Relaxed structures: BiVP2Br2

Sheets with different numbers of (100) layers were taken from layered BiVP2Br2, stacked as in the bulk. Indices refer to the conventional cell of the ordered crystal (Pm). Each sheet stands free in vacuum, and its atoms and in-plane lattice relaxed.

A sheet of BiVP2Br2 (Pm), 1 layer, spin-polarized, relaxed in PBE+D3(BJ):
6
Lattice="6.7499 0 0 0 3.7004 0 0 0 16.2043" pbc="T T F"
P 2.035 0 6.495
P 6.129 1.85 6.753
Bi 3.529 1.85 7.683
V 0.19 0 7.858
Br 1.248 1.85 9.608
Br 5.033 0 9.683

A sheet of BiVP2Br2 (Pm), 2 layers, spin-polarized, relaxed in PBE+D3(BJ):
12
Lattice="6.7572 0 0 0 3.6836 0 0 0 21.9457" pbc="T T F"
P 2.018 0 6.467
P 6.129 1.842 6.743
Bi 3.523 1.842 7.642
V 0.176 0 7.864
Br 1.259 1.842 9.59
Br 5.044 0 9.702
P 2.444 0 12.259
P 6.585 1.842 12.508
Bi 3.976 1.842 13.393
V 0.631 0 13.644
Br 5.459 0 15.426
Br 1.703 1.842 15.369
